Relaxed structures: WPd6Zn

One point defect at a time was put into WPd6Zn: Pd-on-Zn antisite; W-on-Zn antisite; Pd vacancy (next to 8 Pd, 2 W and 2 Zn). The perfect cell has 32 atoms. Its lattice was held, and the atoms relaxed.

A neutral Pd-on-Zn antisite in WPd6Zn (P4/mmm), 32-atom cell, relaxed in r2SCAN:
{"group": "I4/mmm", "cell": {"a": 7.773, "c": 15.554}, "sites": [["Pd", "2b", 0, 0, 0.5], ["Pd", "8f", 0.25, 0.25, 0.25], ["Pd", "8h", 0.2468, 0.2468, 0], ["Pd", "16n", 0, 0.2487, 0.1285], ["Pd", "16n", 0, 0.2523, 0.3713], ["W", "4d", 0, 0.5, 0.25], ["W", "4e", 0, 0, 0.2512], ["Zn", "2a", 0, 0, 0], ["Zn", "4c", 0, 0.5, 0]]}

A neutral Pd-on-Zn antisite in WPd6Zn (P4/mmm), 32-atom cell, relaxed in PBEsol:
{"group": "I4/mmm", "cell": {"a": 7.731, "c": 15.436}, "sites": [["Pd", "2b", 0, 0, 0.5], ["Pd", "8f", 0.25, 0.25, 0.25], ["Pd", "8h", 0.2478, 0.2478, 0], ["Pd", "16n", 0, 0.2489, 0.1281], ["Pd", "16n", 0, 0.252, 0.3715], ["W", "4d", 0, 0.5, 0.25], ["W", "4e", 0, 0, 0.251], ["Zn", "2a", 0, 0, 0], ["Zn", "4c", 0, 0.5, 0]]}

A neutral W-on-Zn antisite in WPd6Zn (P4/mmm), 32-atom cell, relaxed in r2SCAN:
{"group": "I4/mmm", "cell": {"a": 7.773, "c": 15.554}, "sites": [["Pd", "8f", 0.25, 0.25, 0.25], ["Pd", "8h", 0.2448, 0.2448, 0.5], ["Pd", "16n", 0, 0.2471, 0.3725], ["Pd", "16n", 0, 0.2503, 0.1267], ["W", "2b", 0, 0, 0.5], ["W", "4d", 0, 0.5, 0.25], ["W", "4e", 0, 0, 0.2478], ["Zn", "2a", 0, 0, 0], ["Zn", "4c", 0, 0.5, 0]]}

A neutral W-on-Zn antisite in WPd6Zn (P4/mmm), 32-atom cell, relaxed in PBEsol:
{"group": "I4/mmm", "cell": {"a": 7.731, "c": 15.436}, "sites": [["Pd", "8f", 0.25, 0.25, 0.25], ["Pd", "8h", 0.2452, 0.2452, 0.5], ["Pd", "16n", 0, 0.247, 0.3728], ["Pd", "16n", 0, 0.2506, 0.1267], ["W", "2b", 0, 0, 0.5], ["W", "4d", 0, 0.5, 0.25], ["W", "4e", 0, 0, 0.2477], ["Zn", "2a", 0, 0, 0], ["Zn", "4c", 0, 0.5, 0]]}

A neutral Pd vacancy (next to 8 Pd, 2 W and 2 Zn) in WPd6Zn (P4/mmm), 32-atom cell, relaxed in r2SCAN:
{"group": "Imm2", "cell": {"a": 7.773, "b": 7.773, "c": 15.554}, "sites": [["Pd", "2a", 0, 0, 0.1198], ["Pd", "2a", 0, 0, 0.3803], ["Pd", "2a", 0, 0, 0.618], ["Pd", "2a", 0, 0, 0.8787], ["Pd", "2b", 0, 0.5, 0.1247], ["Pd", "2b", 0, 0.5, 0.376], ["Pd", "2b", 0, 0.5, 0.6233], ["Pd", "4c", 0.2351, 0.5, 0.9975], ["Pd", "4c", 0.2458, 0, 0.7503], ["Pd", "4c", 0.2464, 0.5, 0.4998], ["Pd", "4c", 0.2484, 0.5, 0.7517], ["Pd", "8e", 0.242, 0.2537, 0.8781], ["Pd", "8e", 0.2486, 0.249, 0.6219], ["W", "4d", 0, 0.2498, 0], ["W", "4d", 0, 0.2501, 0.4994], ["Zn", "4d", 0, 0.2494, 0.2504], ["Zn", "4d", 0, 0.2553, 0.7516]]}

A neutral Pd vacancy (next to 8 Pd, 2 W and 2 Zn) in WPd6Zn (P4/mmm), 32-atom cell, relaxed in PBEsol:
{"group": "Imm2", "cell": {"a": 7.731, "b": 7.731, "c": 15.436}, "sites": [["Pd", "2a", 0, 0, 0.1199], ["Pd", "2a", 0, 0, 0.3798], ["Pd", "2a", 0, 0, 0.6187], ["Pd", "2a", 0, 0, 0.8785], ["Pd", "2b", 0, 0.5, 0.1244], ["Pd", "2b", 0, 0.5, 0.3759], ["Pd", "2b", 0, 0.5, 0.6233], ["Pd", "4c", 0.2365, 0.5, 0.9978], ["Pd", "4c", 0.2461, 0, 0.7502], ["Pd", "4c", 0.2467, 0.5, 0.4997], ["Pd", "4c", 0.2484, 0.5, 0.7516], ["Pd", "8e", 0.2427, 0.2535, 0.878], ["Pd", "8e", 0.2487, 0.2492, 0.622], ["W", "4d", 0, 0.25, 0.9999], ["W", "4d", 0, 0.25, 0.4994], ["Zn", "4d", 0, 0.2492, 0.2503], ["Zn", "4d", 0, 0.2555, 0.7517]]}
